Relaxed structures: AlSb

Biaxial strain was applied to AlSb in the (110) plane. Positive strain is tensile. The atoms and the rest of the lattice relaxed, so that the only stress is the imposed one.

AlSb (F-43m), -1.5% biaxial strain in the (110) plane, relaxed in PBE (Quantum ESPRESSO):
{"group": "Imm2", "cell": {"a": 4.335, "b": 4.442, "c": 6.131}, "sites": [["Al", "2a", 0, 0, 0.0019], ["Sb", "2b", 0, 0.5, 0.2481]]}

AlSb (F-43m), +1.5% biaxial strain in the (110) plane, relaxed in PBE (Quantum ESPRESSO):
{"group": "Imm2", "cell": {"a": 4.364, "b": 4.467, "c": 6.317}, "sites": [["Al", "2a", 0, 0, 0.0016], ["Sb", "2b", 0, 0.5, 0.2484]]}

AlSb (F-43m), +3% biaxial strain in the (110) plane, relaxed in PBE (Quantum ESPRESSO):
{"group": "Imm2", "cell": {"a": 4.333, "b": 4.533, "c": 6.411}, "sites": [["Al", "2a", 0, 0, 0.9973], ["Sb", "2b", 0, 0.5, 0.7527]]}

AlSb (F-43m), +3% biaxial strain in the (110) plane, other dimensions held, relaxed in PBE (Quantum ESPRESSO):
{"group": "Imm2", "cell": {"a": 4.401, "b": 4.533, "c": 6.411}, "sites": [["Al", "2a", 0, 0, 0.9983], ["Sb", "2b", 0, 0.5, 0.7517]]}
